Relaxed structures: AgCoO2

Superlattices of AgCoO2 and AgMnO2 were built with (0001) interfaces. Each has n planes of Co and then n of Mn, and n was varied. Each stands free: its atoms and lattice relaxed, so the two kinds of layer share one in-plane lattice. The two pure crystals are given unstrained, in the same structure.

AgCoO2 (P63/mmc), relaxed in PBEsol (Quantum ESPRESSO):
{"group": "P6_3/mmc", "cell": {"a": 2.841, "c": 12.257}, "sites": [["Ag", "2c", "1/3", "2/3", 0.25], ["Co", "2a", 0, 0, 0], ["O", "4f", "1/3", "2/3", 0.0773]]}

AgMnO2 (P63/mmc), spin-polarized, unstable to distortion according to a learned potential, relaxed in PBEsol (Quantum ESPRESSO):
{"group": "P6_3/mmc", "cell": {"a": 2.825, "c": 13.063}, "sites": [["Ag", "2c", "1/3", "2/3", 0.25], ["Mn", "2a", 0, 0, 0], ["O", "4f", "1/3", "2/3", 0.0781]]}
